Relaxed structures: MgSe

Films of MgSe with (10-10) faces were cut to different thicknesses. Each has the bulk's composition, and bare surfaces. The in-plane lattice was held at the bulk's, and all atoms relaxed.

The (10-10) surface of MgSe (P63mc), 7.3 Å film, relaxed in PBEsol (VASP):
8
Lattice="4.2194 0 0 0 6.7821 0 0 0 17.8726" pbc="T T F"
Se 2.11 4.239 6.251
Mg 2.11 6.511 7.194
Mg 0 3.552 7.472
Se 0 0.958 7.876
Se 0 4.349 9.997
Mg 0 0.161 10.4
Mg 2.11 3.12 10.678
Se 2.11 0.848 11.621

The (10-10) surface of MgSe (P63mc), 11.0 Å film, relaxed in PBEsol (VASP):
12
Lattice="4.2194 0 0 0 6.7821 0 0 0 21.5271" pbc="T T F"
Se 2.11 4.155 6.284
Mg 2.11 6.461 7.112
Mg 0 3.516 7.547
Se 0 0.903 7.803
Se 0 4.334 10.048
Mg 0 0.129 10.276
Mg 2.11 3.52 11.251
Se 2.11 0.943 11.479
Se 2.11 4.294 13.724
Mg 2.11 0.125 13.98
Mg 0 3.07 14.415
Se 0 0.764 15.244

The (10-10) surface of MgSe (P63mc), 14.6 Å film, relaxed in PBEsol (VASP):
16
Lattice="4.2194 0 0 0 6.7821 0 0 0 25.1816" pbc="T T F"
Se 2.11 4.118 6.297
Mg 2.11 6.435 7.087
Mg 0 3.493 7.571
Se 0 0.874 7.779
Se 0 4.297 10.073
Mg 0 0.087 10.243
Mg 2.11 3.507 11.305
Se 2.11 0.926 11.429
Se 2.11 4.317 13.752
Mg 2.11 0.116 13.876
Mg 0 3.478 14.939
Se 0 0.906 15.109
Se 0 4.265 17.403
Mg 0 0.102 17.611
Mg 2.11 3.044 18.094
Se 2.11 0.726 18.884

The (10-10) surface of MgSe (P63mc), 18.3 Å film, relaxed in PBEsol (VASP):
20
Lattice="4.2194 0 0 0 6.7821 0 0 0 28.8361" pbc="T T F"
Se 2.11 4.097 6.303
Mg 2.11 6.419 7.078
Mg 0 3.478 7.579
Se 0 0.857 7.768
Se 0 4.278 10.082
Mg 0 0.068 10.23
Mg 2.11 3.494 11.321
Se 2.11 0.91 11.413
Mg 2.11 0.084 13.848
Se 2.11 4.292 13.771
Mg 0 3.475 14.988
Se 0 0.901 15.065
Se 0 4.301 17.423
Mg 0 0.103 17.515
Mg 2.11 3.459 18.606
Se 2.11 0.887 18.754
Se 2.11 4.248 21.068
Mg 2.11 0.087 21.257
Mg 0 3.028 21.758
Se 0 0.706 22.533
